Relaxed structures: Hf2Ti2CN3

Biaxial strain was applied to Hf2Ti2CN3 in the (010) plane. Positive strain is tensile. Indices refer to the conventional cell of the ordered crystal (Pmm2). The atoms and the rest of the lattice relaxed, so that the only stress is the imposed one.

Hf2Ti2CN3 (Pmm2), -1.5% biaxial strain in the (010) plane, relaxed in PBE (VASP):
{"group": "Pmm2", "cell": {"a": 3.088, "b": 4.486, "c": 6.159}, "sites": [["C", "1b", 0, 0.5, 0.4923], ["Hf", "1a", 0, 0, 0.4913], ["Hf", "1d", 0.5, 0.5, 0.754], ["N", "1b", 0, 0.5, 0.008], ["N", "1c", 0.5, 0, 0.2398], ["N", "1c", 0.5, 0, 0.7582], ["Ti", "1a", 0, 0, 0.0074], ["Ti", "1d", 0.5, 0.5, 0.249]]}

Hf2Ti2CN3 (Pmm2), +1.5% biaxial strain in the (010) plane, relaxed in PBE (VASP):
{"group": "Pmm2", "cell": {"a": 3.183, "b": 4.422, "c": 6.346}, "sites": [["C", "1b", 0, 0.5, 0.4952], ["Hf", "1a", 0, 0, 0.4882], ["Hf", "1d", 0.5, 0.5, 0.7532], ["N", "1b", 0, 0.5, 0.0048], ["N", "1c", 0.5, 0, 0.2419], ["N", "1c", 0.5, 0, 0.7562], ["Ti", "1a", 0, 0, 0.0117], ["Ti", "1d", 0.5, 0.5, 0.2489]]}

Hf2Ti2CN3 (Pmm2), +3% biaxial strain in the (010) plane, relaxed in PBE (VASP):
{"group": "Pmm2", "cell": {"a": 3.23, "b": 4.393, "c": 6.44}, "sites": [["C", "1b", 0, 0.5, 0.4971], ["Hf", "1a", 0, 0, 0.4862], ["Hf", "1d", 0.5, 0.5, 0.7525], ["N", "1b", 0, 0.5, 0.0031], ["N", "1c", 0.5, 0, 0.243], ["N", "1c", 0.5, 0, 0.7552], ["Ti", "1a", 0, 0, 0.0144], ["Ti", "1d", 0.5, 0.5, 0.2486]]}

Hf2Ti2CN3 (Pmm2), +3% biaxial strain in the (010) plane, other dimensions held, relaxed in PBE (VASP):
{"group": "Pmm2", "cell": {"a": 3.23, "b": 4.454, "c": 6.44}, "sites": [["C", "1b", 0, 0.5, 0.4965], ["Hf", "1a", 0, 0, 0.487], ["Hf", "1d", 0.5, 0.5, 0.7526], ["N", "1b", 0, 0.5, 0.0032], ["N", "1c", 0.5, 0, 0.2432], ["N", "1c", 0.5, 0, 0.755], ["Ti", "1a", 0, 0, 0.0138], ["Ti", "1d", 0.5, 0.5, 0.2489]]}
